Relaxed structures: Fe2Co2PtNi

Films of Fe2Co2PtNi were cut with (10-10) or (11-20) faces. Each has the bulk's composition, and bare surfaces. The in-plane lattice was held at the bulk's, and all atoms relaxed.

The (10-10) surface of Fe2Co2PtNi (P-3m1), 14.0 Å film, spin-polarized, relaxed in r2SCAN:
24
Lattice="4.0742 0 0 0 5.0517 0 0 0 25.8083" pbc="T T F"
Fe 0 3.904 6.524
Co 0 1.495 6.614
Pt 2.037 0.029 7.523
Ni 2.037 2.546 7.518
Fe 0 1.009 8.847
Co 0 3.436 8.789
Co 2.037 1.647 9.947
Fe 2.037 4.065 9.928
Ni 0 2.519 11.15
Pt 0 5.04 11.158
Fe 2.037 1.057 12.308
Co 2.037 3.482 12.304
Co 0 1.57 13.504
Fe 0 3.995 13.5
Pt 2.037 0.012 14.65
Ni 2.037 2.533 14.659
Fe 0 0.987 15.88
Co 0 3.405 15.861
Co 2.037 1.616 17.019
Fe 2.037 4.043 16.962
Ni 0 2.506 18.29
Pt 0 5.023 18.286
Co 2.037 3.557 19.194
Fe 2.037 1.148 19.284

The (11-20) surface of Fe2Co2PtNi (P-3m1), 8.1 Å film, spin-polarized, relaxed in r2SCAN:
24
Lattice="5.0517 0 0 0 7.0568 0 0 0 19.0503" pbc="T T F"
Co 3.664 1.192 6.423
Co 1.387 5.865 6.423
Fe 1.204 1.264 6.515
Pt 0 3.528 6.513
Fe 3.847 5.793 6.515
Ni 2.526 3.528 6.632
Ni 2.526 0 8.354
Pt 0 0 8.467
Fe 4.019 2.355 8.475
Fe 1.033 4.701 8.475
Co 1.607 2.362 8.594
Co 3.445 4.694 8.594
Co 3.445 1.166 10.456
Co 1.607 5.891 10.456
Fe 1.033 1.173 10.575
Pt 0 3.528 10.583
Fe 4.019 5.884 10.575
Ni 2.526 3.528 10.697
Ni 2.526 0 12.419
Pt 0 0 12.538
Fe 3.847 2.264 12.536
Fe 1.204 4.792 12.536
Co 1.387 2.337 12.627
Co 3.664 4.72 12.627

The (11-20) surface of Fe2Co2PtNi (P-3m1), 8.1 Å film, spin-polarized, relaxed in PBEsol:
24
Lattice="4.9548 0 0 0 6.9871 0 0 0 19.0503" pbc="T T F"
Fe 1.334 1.191 6.511
Co 3.729 1.215 6.496
Co 1.226 5.772 6.496
Fe 3.62 5.796 6.511
Pt 0 3.494 6.575
Ni 2.477 3.494 6.674
Pt 0 0 8.491
Ni 2.477 0 8.466
Co 1.284 2.308 8.549
Fe 3.677 2.326 8.505
Fe 1.278 4.661 8.505
Co 3.67 4.679 8.549
Fe 1.278 1.168 10.545
Co 3.67 1.185 10.502
Co 1.284 5.802 10.502
Fe 3.677 5.819 10.545
Pt 0 3.494 10.559
Ni 2.477 3.494 10.585
Ni 2.477 0 12.377
Pt 0 0 12.476
Fe 3.62 2.302 12.539
Fe 1.334 4.685 12.539
Co 1.226 2.278 12.554
Co 3.729 4.709 12.554
